Relaxed structures: Ga5NPAs3

One point defect at a time was put into Ga5NPAs3: Ga vacancy (site 2 of 5); H interstitial. The perfect cell has 30 atoms. Its lattice was held, and the atoms relaxed.

Ga5NPAs3 (Cm), relaxed in r2SCAN:
{"group": "Cm", "cell": {"a": 12.638, "b": 3.827, "c": 9.333, "beta": 120.13}, "sites": [["As", "2a", 0.0072, 0, 0.258], ["As", "2a", 0.0934, 0.5, 0.6415], ["As", "2a", 0.3906, 0, 0.8283], ["Ga", "2a", 0.1315, 0.5, 0.4064], ["Ga", "2a", 0.194, 0, 0.8133], ["Ga", "2a", 0.3024, 0.5, 0.235], ["Ga", "2a", 0.3758, 0, 0.5565], ["Ga", "2a", 0.499, 0.5, 0.9933], ["N", "2a", 0.2999, 0.5, 0.4448], ["P", "2a", 0.2063, 0, 0.0728]]}

Ga5NPAs3 (Cm), relaxed in r2SCAN+D4:
{"group": "Cm", "cell": {"a": 12.589, "b": 3.811, "c": 9.297, "beta": 120.16}, "sites": [["As", "2a", 0.0072, 0, 0.2579], ["As", "2a", 0.0931, 0.5, 0.6413], ["As", "2a", 0.3904, 0, 0.8278], ["Ga", "2a", 0.1316, 0.5, 0.4067], ["Ga", "2a", 0.194, 0, 0.8135], ["Ga", "2a", 0.3026, 0.5, 0.2352], ["Ga", "2a", 0.3755, 0, 0.5561], ["Ga", "2a", 0.4989, 0.5, 0.9931], ["N", "2a", 0.3002, 0.5, 0.4452], ["P", "2a", 0.2064, 0, 0.0731]]}

A neutral Ga vacancy (site 2 of 5) in Ga5NPAs3 (Cm), 30-atom cell, relaxed in r2SCAN (doubtful: the result may have an error that comes from the set-up or the analysis):
29
Lattice="6.3191 -5.7403 -0.0349 6.3191 5.7403 -0.0349 -4.6407 0 8.0973" pbc="T T T"
Ga 12.6 0 -0.019
As 6.923 -3.821 1.318
As 6.853 0 1.345
As 6.923 3.821 1.318
Ga 9.281 0 1.433
Ga 3.012 -1.839 1.576
Ga 3.012 1.839 1.576
As 3.478 -3.821 2.859
As 3.478 3.821 2.859
As 3.425 0 3.247
Ga 5.851 -3.976 3.557
Ga 5.842 0 3.611
Ga 5.851 3.976 3.557
N -0.271 0 4.435
N 6.299 -1.941 4.464
N 6.299 1.941 4.464
Ga 1.912 -3.779 4.754
Ga 1.912 3.779 4.754
As 2.836 -1.751 5.81
As 2.836 1.751 5.81
As 9.094 0 5.964
Ga 5.279 -1.936 6.149
Ga 5.279 1.936 6.149
Ga -1.048 0 6.159
P -0.589 -1.878 7.528
P 5.715 0 7.454
P -0.589 1.878 7.528
Ga 1.706 -1.88 8.014
Ga 1.706 1.88 8.014

A neutral Ga vacancy (site 2 of 5) in Ga5NPAs3 (Cm), 30-atom cell, relaxed in PBEsol (doubtful: the result may have an error that comes from the set-up or the analysis):
29
Lattice="6.3096 -5.7301 -0.038 6.3096 5.7301 -0.038 -4.6377 0 8.0836" pbc="T T T"
Ga -0.032 0 0.059
As 6.918 -3.805 1.315
As 6.835 0 1.34
As 6.918 3.805 1.315
Ga 9.265 0 1.421
Ga 3.022 -1.822 1.572
Ga 3.022 1.822 1.572
As 3.481 -3.81 2.864
As 3.481 3.81 2.864
As 3.377 0 3.296
Ga 5.859 -3.946 3.565
Ga 5.815 0 3.603
Ga 5.859 3.946 3.565
N 6.283 -1.963 4.448
N -0.256 0 4.424
N 6.283 1.963 4.448
Ga 1.906 -3.752 4.759
Ga 1.906 3.752 4.759
As 2.817 -1.665 5.759
As 2.817 1.665 5.759
As 9.075 0 5.941
Ga 5.253 -1.935 6.129
Ga -1.048 0 6.143
Ga 5.253 1.935 6.129
P 5.709 0 7.429
P -0.596 -1.876 7.509
P -0.596 1.876 7.509
Ga 1.707 -1.877 7.978
Ga 1.707 1.877 7.978

A neutral Ga vacancy (site 2 of 5) in Ga5NPAs3 (Cm), 30-atom cell, relaxed in r2SCAN+D4 (doubtful: the result may have an error that comes from the set-up or the analysis):
29
Lattice="6.2943 -5.7161 -0.0364 6.2943 5.7161 -0.0364 -4.6245 0 8.0649" pbc="T T T"
Ga 12.551 0 -0.022
As 6.896 -3.802 1.311
As 6.82 0 1.342
As 6.896 3.802 1.311
Ga 9.242 0 1.42
Ga 3 -1.828 1.571
Ga 3 1.828 1.571
As 3.471 -3.806 2.848
As 3.471 3.806 2.848
As 3.389 0 3.268
Ga 5.839 -3.949 3.547
Ga 5.839 3.949 3.547
Ga 5.81 0 3.596
N 6.272 -1.944 4.439
N -0.25 0 4.417
N 6.272 1.944 4.439
Ga 1.908 -3.759 4.733
Ga 1.908 3.759 4.733
As 2.819 -1.726 5.772
As 2.819 1.726 5.772
As 9.057 0 5.935
Ga 5.251 -1.932 6.119
Ga -1.044 0 6.13
Ga 5.251 1.932 6.119
P 5.689 0 7.416
P -0.592 -1.869 7.498
P -0.592 1.869 7.498
Ga 1.697 -1.869 7.976
Ga 1.697 1.869 7.976

A neutral H interstitial in Ga5NPAs3 (Cm), 30-atom cell, relaxed in r2SCAN:
31
Lattice="6.3191 -5.7403 -0.0349 6.3191 5.7403 -0.0349 -4.6407 0 8.0973" pbc="T T T"
Ga 6.32 -1.901 -0.009
Ga 6.319 1.886 0.016
Ga -0.041 -0.011 0.11
As 6.864 -3.799 1.354
Ga 2.969 -1.925 1.44
As 6.922 -0.023 1.362
As 6.877 3.784 1.357
Ga 9.345 -0.009 1.503
Ga 2.955 1.924 1.504
As 3.482 -0.016 2.826
As 3.495 -3.797 2.869
As 3.487 3.799 2.9
Ga 5.827 3.296 3.549
Ga 5.839 -3.533 3.571
Ga 5.837 -0.109 3.564
H -0.322 -0.16 3.92
N 6.297 -1.845 4.506
N 6.292 1.618 4.481
N 0.015 0.531 4.602
Ga 1.934 -3.872 4.777
Ga 1.962 0.086 4.751
Ga 1.956 3.853 4.83
As 2.748 -1.891 5.929
As 9.131 0.018 6.005
As 2.838 1.931 5.997
Ga 5.235 -1.887 6.193
Ga -1.052 0.091 6.236
Ga 5.291 1.884 6.183
P -0.564 -1.887 7.441
P 5.721 -0.001 7.501
P -0.588 1.961 7.545

A neutral H interstitial in Ga5NPAs3 (Cm), 30-atom cell, relaxed in PBEsol:
31
Lattice="6.3096 -5.7301 -0.038 6.3096 5.7301 -0.038 -4.6377 0 8.0836" pbc="T T T"
Ga 6.315 -1.893 -0.012
Ga 6.312 1.883 0.016
Ga -0.042 -0.007 0.118
As 6.856 -3.785 1.357
Ga 2.968 -1.92 1.422
As 6.914 -0.022 1.367
As 6.865 3.78 1.364
Ga 9.339 -0.007 1.497
Ga 2.96 1.925 1.497
As 3.478 -0.018 2.817
As 3.487 -3.783 2.864
As 3.488 3.796 2.906
Ga 5.825 -3.519 3.566
Ga 5.825 -0.111 3.562
Ga 5.825 3.294 3.556
H -0.346 -0.17 3.882
N 6.285 -1.838 4.499
N 6.28 1.61 4.474
N 0.001 0.523 4.577
Ga 1.942 0.079 4.726
Ga 1.926 -3.868 4.769
Ga 1.946 3.847 4.826
As 2.742 -1.886 5.91
As 2.808 -5.713 6.034
As 2.83 1.919 5.979
Ga 5.222 -1.884 6.179
Ga -1.05 0.087 6.213
Ga 5.28 1.879 6.168
P -0.563 -1.883 7.416
P 5.708 -0.001 7.483
P -0.588 1.955 7.525

A neutral H interstitial in Ga5NPAs3 (Cm), 30-atom cell, relaxed in r2SCAN+D4:
31
Lattice="6.2943 -5.7161 -0.0364 6.2943 5.7161 -0.0364 -4.6245 0 8.0649" pbc="T T T"
Ga 6.297 -1.892 -0.01
Ga 6.295 1.879 0.016
Ga -0.04 -0.011 0.113
As 6.838 -3.781 1.35
Ga 2.957 -1.917 1.43
As 6.895 -0.022 1.359
As 6.849 3.769 1.356
Ga 9.31 -0.009 1.495
Ga 2.945 1.918 1.496
As 3.469 -0.017 2.812
As 3.48 -3.78 2.857
As 3.477 3.785 2.891
Ga 5.812 -0.107 3.549
Ga 5.807 3.288 3.541
Ga 5.813 -3.514 3.554
H -0.329 -0.16 3.891
N 6.271 -1.834 4.486
N 6.267 1.611 4.462
N 0.01 0.527 4.576
Ga 1.949 0.081 4.725
Ga 1.926 -3.856 4.758
Ga 1.948 3.837 4.811
As 2.737 -1.883 5.904
As 9.095 0.016 5.982
As 2.825 1.919 5.972
Ga 5.212 -1.879 6.167
Ga -1.05 0.087 6.205
Ga 5.267 1.876 6.156
P -0.563 -1.88 7.408
P 5.696 -0.001 7.469
P -0.588 1.951 7.512
